Relaxed structures: HfZrTiN3

In HfZrTiN3, one N atom in 15 (site 2 of 3) was replaced by C, O or F. All runs used one cell of 30 atoms, in which the atoms and the lattice relaxed.

C substituting for N (site 2 of 3) in HfZrTiN3 (C2), 1 in 15, relaxed in PBE:
30
Lattice="4.7604 2.2465 -4.7551 4.7604 2.2465 4.7551 6.3487 -4.4962 0" pbc="T T T"
N 7.925 0.006 -4.688
N 9.522 -2.249 -3.193
Ti 6.348 -0.001 -3.154
Ti 9.505 -0.024 -3.167
N 6.351 2.24 -3.208
Zr 7.926 -2.258 -1.614
Zr 11.119 -2.24 -1.614
N 4.755 0.013 -1.602
N 7.941 -0.015 -1.602
N 11.095 0.001 -1.608
Zr 7.948 2.243 -1.608
N 9.522 -2.249 0.04
Hf 3.177 0.004 0.021
Hf 6.348 -0.001 0.006
Hf 9.519 -0.007 0.021
Hf 12.714 -0.007 -0.008
N 6.349 -2.24 0.064
N 6.346 2.237 0.064
N 9.531 2.238 0.067
N 4.768 -0.007 1.542
N 7.927 0.005 1.542
N 11.105 0.004 1.548
Ti 7.979 -2.259 1.623
Ti 11.066 -2.24 1.623
Ti 7.951 2.267 1.588
C 9.522 -2.249 3.128
Zr 6.348 -0.001 3.147
Zr 9.508 0 3.148
N 6.361 2.243 3.147
Hf 11.091 -2.245 4.747

O substituting for N (site 2 of 3) in HfZrTiN3 (C2), 1 in 15, relaxed in PBE:
30
Lattice="4.7659 2.2403 -4.7599 4.7659 2.2403 4.7599 6.3527 -4.4769 0" pbc="T T T"
N 7.95 0.002 -4.7
Hf 4.808 2.228 -4.695
N 9.53 -2.237 -3.229
Ti 6.354 0.001 -3.205
Ti 9.562 0.018 -3.158
N 6.365 2.257 -3.194
Zr 7.953 -2.228 -1.61
N 4.774 -0.005 -1.613
N 7.933 0.008 -1.613
N 11.141 -0.002 -1.6
Zr 4.754 2.231 -1.61
Zr 7.936 2.193 -1.598
N 6.334 -2.247 0.036
Hf 3.171 0.006 0.014
Hf 6.354 0.001 0.032
Hf 9.537 -0.003 0.014
N 6.373 2.25 0.036
N 9.53 -2.237 0.115
Hf 12.665 0.015 0.065
N 9.524 2.241 0.06
Ti 7.81 -2.227 1.503
Ti 4.897 2.23 1.503
N 4.747 0.013 1.556
N 7.961 -0.011 1.556
N 11.109 -0.013 1.566
Ti 7.911 2.225 1.602
Zr 6.354 0.001 3.14
O 9.53 -2.237 3.185
Zr 9.538 0.051 3.162
N 6.332 2.245 3.16

F substituting for N (site 2 of 3) in HfZrTiN3 (C2), 1 in 15, relaxed in PBE:
30
Lattice="4.786 2.2455 -4.7762 4.786 2.2455 4.7762 6.3825 -4.4936 0" pbc="T T T"
N 7.986 0 -4.717
Hf 4.883 2.221 -4.658
N 9.573 -2.248 -3.253
Ti 6.382 -0.001 -3.243
Ti 9.617 0.008 -3.17
N 6.404 2.272 -3.183
Zr 11.157 -2.251 -1.609
Zr 7.989 -2.244 -1.609
N 4.803 0.015 -1.619
N 7.961 -0.017 -1.619
N 11.205 -0.004 -1.602
Zr 7.979 2.097 -1.599
N 6.339 -2.264 0.012
Hf 3.183 0.016 0.023
Hf 6.382 -0.001 0.04
Hf 9.581 -0.018 0.023
N 6.424 2.262 0.012
N 9.573 -2.248 0.145
Hf 12.666 0.022 0.119
N 9.564 2.243 0.059
Ti 7.778 -2.222 1.442
Ti 4.985 2.22 1.442
N 4.764 0.022 1.566
N 8 -0.024 1.566
N 11.146 -0.028 1.593
Ti 7.933 2.235 1.606
F 9.573 -2.248 3.178
Zr 6.382 -0.001 3.151
Zr 9.571 0.146 3.177
N 6.345 2.248 3.174
